Monoclinic La2LuAlO6 from first principles

This crystal was derived from LaYO3 (P3m1; itself made from La2O3 by substitution) by replacing 50% of the Y by Lu in an ordered pattern, then replacing Y by Al.

How was it computed?
The geometry is from PBE (VASP, 520 eV cutoff) under symmetry constraints. Single-point runs followed with the hybrid HSE06@PBE (GPAW). Values from the machine-learned potential SevenNet-l3i5 follow a separate relaxation.

Computing times, on virtual CPUs of a shared server
Method | k-points | One run
PBE (VASP) | 7×5×7 | not given
HSE06@PBE (GPAW) | 4×3×4 | 22 min on 4 CPUs
SevenNet-l3i5 | n/a | 1.1 s on 1 CPU
One run is the wall time to compute the 10-atom cell from scratch, at fixed geometry with those k-points, plus any analysis of its bands, orbitals and charges, which differs between methods.

An atom moved by 1.0 Å as the cell relaxed, so its bonds may not be those that it was built with. The cell's proportions changed by 37% as it relaxed. A machine-learned potential finds that this structure, once disturbed, distorts and gains at least 25 meV per atom. PBE (VASP): With the Lu_3 pseudopotential, Lu's bonds to O and F come out up to about 1% shorter than in all-electron runs with the same functional, and volumes up to 4% smaller.

What does the calculation predict?
Property | PBE | HSE06@PBE | SevenNet-l3i5
Band gap (eV) | 3.20 | 4.80 | n/a
Formation energy (eV/atom) | −3.284 | n/a | −3.282
Volume per atom (Å³) | 14.79 | n/a | 14.78
Harmonic-mean electron mass (m_e) | 0.468 | n/a | n/a

In PBE the gap is indirect; the valence edge is mainly O p.

What is known of its stability?
At 0 K, PBE finds it unstable, with imaginary vibration at the zone centre (down to 128i cm⁻¹).

Where are the atoms?
data_La2LuAlO6
_symmetry_space_group_name_H-M 'Cm'
_symmetry_Int_Tables_number 8
_cell_length_a 12.758
_cell_length_b 3.753
_cell_length_c 6.295
_cell_angle_alpha 90
_cell_angle_beta 101.14
_cell_angle_gamma 90
loop_
_atom_site_label
_atom_site_fract_x
_atom_site_fract_y
_atom_site_fract_z
O1 0.86 0 0.7375
O2 0.3325 0 0.2691
O3 0.1807 0 0.8359
O4 0.7001 0 0.3889
O5 0.5255 0 0.9893
O6 0.9925 0 0.4347
Lu1 0.3539 0 0.9211
Al1 0.847 0 0.4292
La1 0.584 0 0.6524
La2 0.1239 0 0.1751